Relaxed structures: CoSb3

In CoSb3, every Co atom was replaced by Rh or Ir. Each began in the structure of CoSb3, and the atoms and the lattice relaxed within its symmetry.

CoSb3 (Im-3), relaxed in LAK (VASP):
{"group": "Im-3", "cell": {"a": 9.23}, "sites": [["Co", "8c", 0.25, 0.25, 0.25], ["Sb", "24g", 0, 0.3345, 0.1577]]}

CoSb3 (Im-3), relaxed in optB88-vdW (CP2K):
{"group": "Im-3", "cell": {"a": 9.238}, "sites": [["Co", "8c", 0.25, 0.25, 0.25], ["Sb", "24g", 0, 0.333, 0.1582]]}

RhSb3 (Im-3), relaxed in PBE (VASP):
{"group": "Im-3", "cell": {"a": 9.368}, "sites": [["Rh", "8c", 0.25, 0.25, 0.25], ["Sb", "24g", 0, 0.3396, 0.155]]}

RhSb3 (Im-3), relaxed in optB88-vdW (CP2K):
{"group": "Im-3", "cell": {"a": 9.498}, "sites": [["Rh", "8c", 0.25, 0.25, 0.25], ["Sb", "24g", 0, 0.339, 0.1538]]}

IrSb3 (Im-3), relaxed in PBE (VASP):
{"group": "Im-3", "cell": {"a": 9.389}, "sites": [["Ir", "8c", 0.25, 0.25, 0.25], ["Sb", "24g", 0, 0.3397, 0.154]]}

IrSb3 (Im-3), relaxed in LAK (VASP):
{"group": "Im-3", "cell": {"a": 9.456}, "sites": [["Ir", "8c", 0.25, 0.25, 0.25], ["Sb", "24g", 0, 0.3391, 0.1536]]}

IrSb3 (Im-3), relaxed in optB88-vdW (CP2K):
{"group": "Im-3", "cell": {"a": 9.503}, "sites": [["Ir", "8c", 0.25, 0.25, 0.25], ["Sb", "24g", 0, 0.3391, 0.153]]}

IrSb3 (Im-3), held on the lattice of CoSb3, relaxed in PBE (VASP):
{"group": "Im-3", "cell": {"a": 9.111}, "sites": [["Ir", "8c", 0.25, 0.25, 0.25], ["Sb", "24g", 0, 0.3404, 0.1532]]}

IrSb3 (Im-3), held on the lattice of CoSb3, relaxed in optB88-vdW (CP2K):
{"group": "Im-3", "cell": {"a": 9.238}, "sites": [["Ir", "8c", 0.25, 0.25, 0.25], ["Sb", "24g", 0, 0.3399, 0.1522]]}
